Computed properties of Hf2Ir (Fd-3m)

The starting structure is a calculated one from the Materials Cloud three-dimensional crystals database, as copied in the data set Massive Atomic Diversity.

How was it computed?
Our DFT code relaxed the cell in r2SCAN, with our DFT code's soft PAW datasets, plane waves to 500 eV, Gaussian smearing of 0.1 eV. That geometry also served for the hybrid HSE06 (our DFT code). A copy was also relaxed with PBEsol (our DFT code) and the machine-learned potential PET-OMAD-S.

Computing times, on virtual CPUs of a shared AMD EPYC server
Method | k-points | One run
r2SCAN (our DFT code) | 5×5×5 | 90 s on 2 CPUs
r2SCAN (VASP) | 5×5×5 | not given
PBEsol (our DFT code) | 5×5×5 | 58 s on 2 CPUs
r2SCAN+SOC (our DFT code) | 5×5×5 | 97 s on 8 CPUs
HSE06 (our DFT code) | 5×5×5 | 1.9 min on 16 CPUs
HISS (our DFT code) | 5×5×5 | 2 min on 16 CPUs
PET-OMAD-S | n/a | under 1 s on 1 CPU
One run is the wall time to compute the 24-atom cell from scratch, at fixed geometry with those k-points, plus any analysis of its bands, orbitals and charges, which differs between methods.

HSE06 tends to make a metal's bands too wide and its moments too large, so a GGA is often nearer to measurement. The density of states is a broadened average over interpolated bands, and can be 20% or more from the value at the Fermi level itself. The k-mesh alone can make changes of about 3% in the density of states, so its trend here is hardly resolved.

Where are the atoms?
The crystal is cubic, Fd-3m (No. 227, origin choice 1), with a = 12.346 Å. Its sites are Hf 16c (0.1250, 0.1250, 0.1250), 48f (0, 0, 0.3129); Ir 32e (0.1525, 0.1525, 0.3475).

What does the calculation predict?
Property | r2SCAN | PBEsol | PET-OMAD-S | HSE06
Formation energy (eV/atom) | −0.767 | −0.672 | −0.682 | n/a
Bulk modulus (GPa) | n/a | 167 | 154 | n/a
Density of states within 0.4 eV of E_F (states/eV per atom) | 0.78 | 0.88 | n/a | 0.66
Shear modulus (GPa) | n/a | 46 | 47 | n/a

What is known of its stability?
At 0 K, PBEsol finds it unstable, with imaginary vibration at the zone centre (down to 45i cm⁻¹).